Relaxed structures: NiIn4

Films of NiIn4 with (110) faces were cut to different thicknesses. Each has the bulk's composition, and bare surfaces. The in-plane lattice was held at the bulk's, and all atoms relaxed.

The (110) surface of NiIn4 (Ccce), 5.4 Å film, relaxed in PBEsol:
10
Lattice="6.0681 0 0 0 6.6616 0 0 0 17.4735" pbc="T T F"
In 4.537 2.638 7.217
In 5.474 6.23 7.212
In 1.476 3.668 7.286
In 2.337 0.446 7.581
Ni 3.49 4.89 8.338
Ni 5.613 4.101 9.135
In 0.697 1.884 9.893
In 1.559 5.324 10.188
In 3.628 2.762 10.262
In 4.566 6.354 10.257

The (110) surface of NiIn4 (Ccce), 8.2 Å film, relaxed in PBEsol:
15
Lattice="6.0681 0 0 0 6.6616 0 0 0 20.1977" pbc="T T F"
In 1.617 0.689 7.004
In 4.762 0.696 7.241
In 4.923 3.784 7.581
Ni 3.125 5.54 7.815
In 1.799 3.395 7.982
In 1.276 5.833 9.63
In 4.251 1.963 10.064
Ni 6.002 3.802 10.099
In 4.251 5.641 10.134
In 1.276 1.771 10.568
In 1.799 4.209 12.216
Ni 3.125 2.064 12.383
In 4.923 3.82 12.617
In 4.762 0.246 12.957
In 1.617 0.253 13.194

The (110) surface of NiIn4 (Ccce), 10.9 Å film, relaxed in PBEsol:
20
Lattice="6.0681 0 0 0 6.6616 0 0 0 22.9219" pbc="T T F"
In 1.882 0.852 6.923
In 4.978 0.722 7.395
In 4.992 3.773 7.65
Ni 3.226 5.587 7.823
In 1.896 3.412 8.218
In 1.215 6.002 9.417
In 4.281 5.744 10.15
Ni 0.013 3.883 10.181
In 4.125 2.184 10.259
In 1.17 1.742 10.92
In 1.864 4.474 12.003
Ni 3.021 2.334 12.741
In 4.978 4.033 12.663
In 4.822 0.473 12.772
In 1.819 0.215 13.505
In 1.138 2.805 14.705
Ni 5.876 0.63 15.099
In 4.11 2.444 15.272
In 4.124 5.495 15.528
In 1.152 5.365 15.999
